Crystal record: NbW2Cr5P8 (Pmm2)

NbW2Cr5P8 was modelled from NbW2Mo5P8 (Pmm2; itself made from MoP by substitution) by replacing Mo by Cr.

How was it computed?
We optimised the atoms and lattice with plane-wave PBEsol in Quantum ESPRESSO, keeping the symmetry. We then ran r2SCAN (VASP) on the result. For comparison we relaxed it with the machine-learned potential SevenNet-l3i5.

Computing times, on virtual CPUs of a shared server
Method | k-points | One run
PBEsol (Quantum ESPRESSO) | 9×5×3 | 10 min on 8 CPUs
r2SCAN (VASP) | 9×5×3 | not given
SevenNet-l3i5 | n/a | 1.1 s on 1 CPU
One run is the wall time to compute the 16-atom cell from scratch, at fixed geometry with those k-points, plus any analysis of its bands, orbitals and charges, which differs between methods.

The density of states is a broadened average over interpolated bands, and can be 20% or more from the value at the Fermi level itself. The properties listed below are for a state with no moment on Cr. The formation energy's elemental references include orthorhombic P.

What does the calculation predict?
Method | Formation energy (eV/atom) | Volume per atom (Å³) | Bulk modulus (GPa) | Density of states within 0.4 eV of E_F (states/eV per atom)
PBEsol | −0.607 | 12.98 | n/a | 0.55
SevenNet-l3i5 | −0.541 | 13.54 | 162 | n/a
r2SCAN | n/a | n/a | n/a | 0.48

It has no band gap in PBEsol, and the states at the Fermi level are mainly Cr d.

What is known of its stability?
At 0 K, SevenNet-l3i5 finds it unstable, with imaginary vibration in a supercell of 32 atoms (down to 46i cm⁻¹).

Where are the atoms?
The crystal is orthorhombic (Pmm2). Its primitive cell in POSCAR format:
NbW2Cr5P8
1.0
0 3.1247 0
6.1566 0 0
0 0 -10.7993
P Nb Cr W
8 1 5 2
Direct
0.5 0.2574 0.0734
0.5 0.7426 0.0734
0 0.2621 0.3244
0 0.7379 0.3244
0.5 0.2411 0.5989
0.5 0.7589 0.5989
0 0.2497 0.8369
0 0.7503 0.8369
0 0.5 0.505
0 0 0.9985
0 0.5 0.9962
0.5 0.5 0.2405
0.5 0 0.7618
0.5 0.5 0.7583
0.5 0 0.2418
0 0 0.4975